Orthorhombic Ti8Al5Ga from first principles

This crystal was built from Ti4Al3 (P6/mmm) by replacing 16.7% of the Al by Ga in an ordered pattern.

Method
Our DFT code relaxed the cell in r2SCAN, with our DFT code's soft PAW datasets, plane waves to 500 eV, Gaussian smearing of 0.1 eV. A copy was also relaxed with the hybrid HSE06 (our DFT code), PBEsol (our DFT code) and the machine-learned potential SevenNet-0.

Computing times, on virtual CPUs of a shared AMD EPYC server
Method | k-points | One run
r2SCAN (our DFT code) | 6×6×6 | 92 s on 1 CPU
r2SCAN (VASP) | 6×6×6 | not given
PBEsol (our DFT code) | 6×6×6 | 59 s on 1 CPU
r2SCAN (our DFT code, second run) | 6×6×6 | 64 s on 1 CPU
HSE06 (our DFT code) | 6×6×6 | 68 s on 8 CPUs
SevenNet-0 | n/a | under 1 s on 1 CPU
One run is the wall time to compute the 14-atom cell from scratch, at fixed geometry with those k-points, plus any analysis of its bands, orbitals and charges, which differs between methods.

HSE06 tends to make a metal's bands too wide and its moments too large, so a GGA is often nearer to measurement. The density of states is a broadened average over interpolated bands, and can be 20% or more from the value at the Fermi level itself.

Properties
Formation energy (eV/atom): r2SCAN gives −0.427, HSE06 gives −0.405, PBEsol gives −0.389, SevenNet-0 gives −0.360
Volume per atom (Å³): r2SCAN gives 16.05, HSE06 gives 15.96, PBEsol gives 15.76, SevenNet-0 gives 16.62
Bulk modulus (GPa): PBEsol gives 124, SevenNet-0 gives 113
Density of states within 0.4 eV of E_F (states/eV per atom): r2SCAN gives 0.60, HSE06 gives 0.43, PBEsol gives 0.66
Shear modulus (GPa): PBEsol gives 99, SevenNet-0 gives 37
Debye temperature from elasticity (K): PBEsol gives 619, SevenNet-0 gives 389

It has no band gap in r2SCAN, and the states at the Fermi level are mainly Ti d. It has none in HSE06 either.

Stability
At 0 K, PBEsol finds no imaginary vibration at the zone centre. Its r2SCAN energy of mixing from Ti4Al3 and Ti4Ga3 in the P6/mmm structure is −5 meV/atom.

Structure
data_Ti8Al5Ga
_symmetry_space_group_name_H-M 'Immm'
_symmetry_Int_Tables_number 71
_cell_length_a 5.137
_cell_length_b 8.874
_cell_length_c 9.855
_cell_angle_alpha 90
_cell_angle_beta 90
_cell_angle_gamma 90
loop_
_atom_site_label
_atom_site_fract_x
_atom_site_fract_y
_atom_site_fract_z
Ga1 0.5 0 0
Al1 0 0.5 0
Al2 0.25 0.249 0
Ti1 0 0.3327 0.2501
Ti2 0 0 0.1349
Ti3 0 0 0.365